Relaxed structures: TaCo4Al3

Films of TaCo4Al3 with (100) faces were cut to different thicknesses. Each has the bulk's composition, and bare surfaces. Indices refer to the conventional cell of the ordered crystal (I4/mmm). On the cubic axes of the simpler crystal in which Al and Ta aren't told apart, (100) is of the type {110}. The in-plane lattice was held at the bulk's, and all atoms relaxed.

TaCo4Al3 (I4/mmm), spin-polarized, relaxed in r2SCAN:
{"group": "I4/mmm", "cell": {"a": 4.101, "c": 11.603}, "sites": [["Al", "2b", 0, 0, 0.5], ["Al", "4e", 0, 0, 0.2524], ["Co", "8g", 0, 0.5, 0.1269], ["Ta", "2a", 0, 0, 0]]}

The (100) surface of TaCo4Al3 (I4/mmm), 4.1 Å film, spin-polarized, relaxed in r2SCAN:
16
Lattice="11.6058 0 0 0 4.1011 0 0 0 15.0431" pbc="T T F"
Co 1.44 0 6.54
Co 10.166 0 6.54
Al 0 2.051 6.478
Al 2.903 2.051 6.453
Al 8.703 2.051 6.453
Co 4.294 0 6.576
Co 7.312 0 6.576
Ta 5.803 2.051 6.561
Ta 0 0 8.482
Co 1.509 2.051 8.467
Co 4.363 2.051 8.503
Co 7.243 2.051 8.503
Co 10.097 2.051 8.467
Al 2.9 0 8.59
Al 5.803 0 8.565
Al 8.706 0 8.59

The (100) surface of TaCo4Al3 (I4/mmm), 4.1 Å film, spin-polarized, relaxed in PBEsol:
16
Lattice="11.5487 0 0 0 4.0863 0 0 0 15.0431" pbc="T T F"
Al 0 2.043 6.41
Al 2.897 2.043 6.372
Al 8.651 2.043 6.372
Co 1.443 0 6.586
Co 10.106 0 6.586
Ta 5.774 2.043 6.564
Co 4.263 0 6.685
Co 7.286 0 6.685
Co 1.511 2.043 8.358
Co 10.037 2.043 8.358
Ta 0 0 8.479
Co 4.332 2.043 8.457
Co 7.217 2.043 8.457
Al 5.774 0 8.633
Al 2.877 0 8.672
Al 8.672 0 8.672

The (100) surface of TaCo4Al3 (I4/mmm), 6.1 Å film, spin-polarized, relaxed in r2SCAN:
24
Lattice="11.6058 0 0 0 4.1011 0 0 0 17.0862" pbc="T T F"
Al 0 2.051 6.497
Al 2.912 2.051 6.463
Ta 5.803 2.051 6.474
Al 8.694 2.051 6.463
Co 1.488 0 6.55
Co 4.324 0 6.608
Co 7.282 0 6.608
Co 10.118 0 6.55
Ta 0 0 8.543
Al 2.915 0 8.543
Al 5.803 0 8.543
Al 8.691 0 8.543
Co 1.508 2.051 8.543
Co 4.41 2.051 8.543
Co 7.195 2.051 8.543
Co 10.097 2.051 8.543
Co 1.488 0 10.536
Co 4.324 0 10.479
Co 7.282 0 10.479
Co 10.118 0 10.536
Al 0 2.051 10.59
Al 2.912 2.051 10.624
Ta 5.803 2.051 10.612
Al 8.694 2.051 10.624

The (100) surface of TaCo4Al3 (I4/mmm), 6.1 Å film, spin-polarized, relaxed in PBEsol:
24
Lattice="11.5487 0 0 0 4.0863 0 0 0 17.0862" pbc="T T F"
Al 2.886 2.043 6.38
Al 8.663 2.043 6.38
Al 0 2.043 6.453
Ta 5.774 2.043 6.476
Co 1.486 0 6.607
Co 10.063 0 6.607
Co 4.291 0 6.656
Co 7.258 0 6.656
Ta 0 0 8.543
Al 2.889 0 8.543
Al 5.774 0 8.543
Al 8.66 0 8.543
Co 1.497 2.043 8.543
Co 4.361 2.043 8.543
Co 7.187 2.043 8.543
Co 10.051 2.043 8.543
Co 4.291 0 10.43
Co 7.258 0 10.43
Co 1.486 0 10.479
Co 10.063 0 10.479
Al 0 2.043 10.633
Ta 5.774 2.043 10.611
Al 2.886 2.043 10.706
Al 8.663 2.043 10.706

The (100) surface of TaCo4Al3 (I4/mmm), 8.2 Å film, spin-polarized, relaxed in r2SCAN:
32
Lattice="11.6058 0 0 0 4.1011 0 0 0 19.1294" pbc="T T F"
Co 1.495 0 6.518
Co 10.11 0 6.518
Al 0 2.051 6.464
Al 2.915 2.051 6.478
Ta 5.803 2.051 6.502
Al 8.691 2.051 6.478
Co 4.32 0 6.598
Co 7.286 0 6.598
Ta 0 0 8.477
Co 1.481 2.051 8.542
Co 4.371 2.051 8.541
Co 7.235 2.051 8.541
Co 10.125 2.051 8.542
Al 2.922 0 8.556
Al 5.803 0 8.554
Al 8.684 0 8.556
Co 1.432 0 10.588
Co 4.322 0 10.588
Co 7.283 0 10.588
Co 10.173 0 10.588
Al 0 2.051 10.575
Al 2.881 2.051 10.573
Al 8.725 2.051 10.573
Ta 5.803 2.051 10.653
Co 1.483 2.051 12.531
Co 10.123 2.051 12.531
Ta 0 0 12.627
Co 4.308 2.051 12.611
Co 7.298 2.051 12.611
Al 2.888 0 12.651
Al 5.803 0 12.665
Al 8.718 0 12.651

The (100) surface of TaCo4Al3 (I4/mmm), 8.2 Å film, spin-polarized, relaxed in PBEsol:
32
Lattice="11.5487 0 0 0 4.0863 0 0 0 19.1294" pbc="T T F"
Al 0 2.043 6.403
Al 2.889 2.043 6.359
Al 8.659 2.043 6.359
Ta 5.774 2.043 6.502
Co 1.52 0 6.621
Co 10.029 0 6.621
Co 4.281 0 6.674
Co 7.268 0 6.674
Ta 0 0 8.467
Co 1.482 2.043 8.536
Co 4.337 2.043 8.535
Co 7.212 2.043 8.535
Co 10.067 2.043 8.536
Al 2.906 0 8.581
Al 5.774 0 8.577
Al 8.642 0 8.581
Al 2.868 2.043 10.548
Al 8.681 2.043 10.548
Co 1.438 0 10.595
Co 4.293 0 10.593
Co 7.256 0 10.593
Co 10.111 0 10.595
Al 0 2.043 10.552
Ta 5.774 2.043 10.662
Co 1.494 2.043 12.456
Co 4.254 2.043 12.508
Co 7.294 2.043 12.508
Co 10.055 2.043 12.456
Ta 0 0 12.628
Al 5.774 0 12.726
Al 2.885 0 12.77
Al 8.664 0 12.77

The (100) surface of TaCo4Al3 (I4/mmm), 10.2 Å film, spin-polarized, relaxed in r2SCAN:
40
Lattice="11.6058 0 0 0 4.1011 0 0 0 21.1725" pbc="T T F"
Co 1.487 0 6.526
Co 10.119 0 6.526
Al 0 2.051 6.474
Al 2.899 2.051 6.463
Ta 5.803 2.051 6.48
Al 8.707 2.051 6.463
Co 4.309 0 6.572
Co 7.296 0 6.572
Ta 0 0 8.498
Al 5.803 0 8.523
Co 1.484 2.051 8.54
Co 4.368 2.051 8.516
Co 7.238 2.051 8.516
Co 10.121 2.051 8.54
Al 2.923 0 8.556
Al 8.683 0 8.556
Co 1.471 0 10.586
Co 4.344 0 10.586
Co 7.262 0 10.586
Co 10.135 0 10.586
Al 0 2.051 10.586
Al 2.876 2.051 10.586
Ta 5.803 2.051 10.586
Al 8.73 2.051 10.586
Al 2.923 0 12.616
Al 5.803 0 12.65
Al 8.683 0 12.616
Co 1.484 2.051 12.632
Co 10.121 2.051 12.632
Ta 0 0 12.675
Co 4.368 2.051 12.656
Co 7.238 2.051 12.656
Co 1.487 0 14.646
Co 4.309 0 14.6
Co 7.296 0 14.6
Co 10.119 0 14.646
Al 0 2.051 14.698
Al 2.899 2.051 14.709
Ta 5.803 2.051 14.692
Al 8.707 2.051 14.709

The (100) surface of TaCo4Al3 (I4/mmm), 10.2 Å film, spin-polarized, relaxed in PBEsol:
40
Lattice="11.5487 0 0 0 4.0863 0 0 0 21.1725" pbc="T T F"
Al 0 2.043 6.421
Al 2.88 2.043 6.369
Al 8.669 2.043 6.369
Ta 5.774 2.043 6.493
Co 1.51 0 6.631
Co 10.038 0 6.631
Co 4.277 0 6.673
Co 7.272 0 6.673
Ta 0 0 8.485
Al 5.774 0 8.54
Co 4.333 2.043 8.547
Co 7.216 2.043 8.547
Al 2.9 0 8.581
Al 8.649 0 8.581
Co 1.482 2.043 8.57
Co 10.067 2.043 8.57
Co 1.469 0 10.586
Co 4.32 0 10.586
Co 7.229 0 10.586
Co 10.08 0 10.586
Al 0 2.043 10.586
Al 2.857 2.043 10.586
Ta 5.774 2.043 10.586
Al 8.692 2.043 10.586
Al 2.9 0 12.591
Al 5.774 0 12.633
Al 8.649 0 12.591
Co 1.482 2.043 12.603
Co 4.333 2.043 12.625
Co 7.216 2.043 12.625
Co 10.067 2.043 12.603
Ta 0 0 12.688
Co 1.51 0 14.541
Co 4.277 0 14.499
Co 7.272 0 14.499
Co 10.038 0 14.541
Ta 5.774 2.043 14.68
Al 0 2.043 14.751
Al 2.88 2.043 14.804
Al 8.669 2.043 14.804
